Crystal record: Ta2AlGe (Immm)

Ta2AlGe was built from TiSi (Pmm2) by replacing 50% of the Si by Ge in an ordered pattern, then replacing Ti by Ta, then replacing Si by Al.

VASP relaxed the cell in r2SCAN, with PBE PAW potentials (Al, Ge_d, Ta_pv), a 520 eV cutoff, Gaussian smearing of 0.1 eV. That geometry also served for LAK (VASP). A copy was also relaxed with PBE (VASP) and the machine-learned potential PET-OMAD-S.

Computing times, on virtual CPUs of a shared server
Method | k-points | One run
r2SCAN (VASP) | 11×11×11 | 2.7 min on 4 CPUs
PBE (VASP) | 11×11×11 | 4.6 min on 1 CPU
LAK (VASP) | 11×11×11 | 7 min on 2 CPUs
PET-OMAD-S | n/a | under 1 s on 1 CPU
One run is the wall time to compute the 4-atom cell from scratch, at fixed geometry with those k-points, plus any analysis of its bands, orbitals and charges, which differs between methods.

A machine-learned potential finds that this structure, once disturbed, distorts and gains at least 32 meV per atom. The density of states is a broadened average over interpolated bands, and can be 20% or more from the value at the Fermi level itself. The Fermi velocity is from interpolated bands, which at times puts it 10 to 20% too low.

Property | r2SCAN | PBE | PET-OMAD-S | LAK
Formation energy (eV/atom) | −0.152 | −0.131 | −0.155 | n/a
Volume per atom (Å³) | 16.58 | 16.89 | 16.41 | n/a
Bulk modulus (GPa) | n/a | n/a | 156 | n/a
Density of states at E_F (states/eV per atom) | 0.43 | 0.48 | n/a | 0.39
Mean Fermi velocity (10⁵ m/s) | 5.8 | 5.2 | n/a | 6.3

It has no band gap in r2SCAN, and the states at the Fermi level are mainly Ta d.

At 0 K, PET-OMAD-S finds it unstable, with imaginary vibration at the zone centre (down to 75i cm⁻¹).

data_Ta2AlGe
_symmetry_space_group_name_H-M 'Immm'
_symmetry_Int_Tables_number 71
_cell_length_a 3.468
_cell_length_b 4.589
_cell_length_c 8.335
_cell_angle_alpha 90
_cell_angle_beta 90
_cell_angle_gamma 90
loop_
_atom_site_label
_atom_site_fract_x
_atom_site_fract_y
_atom_site_fract_z
Ge1 0.5 0 0
Al1 0 0.5 0
Ta1 0 0 0.244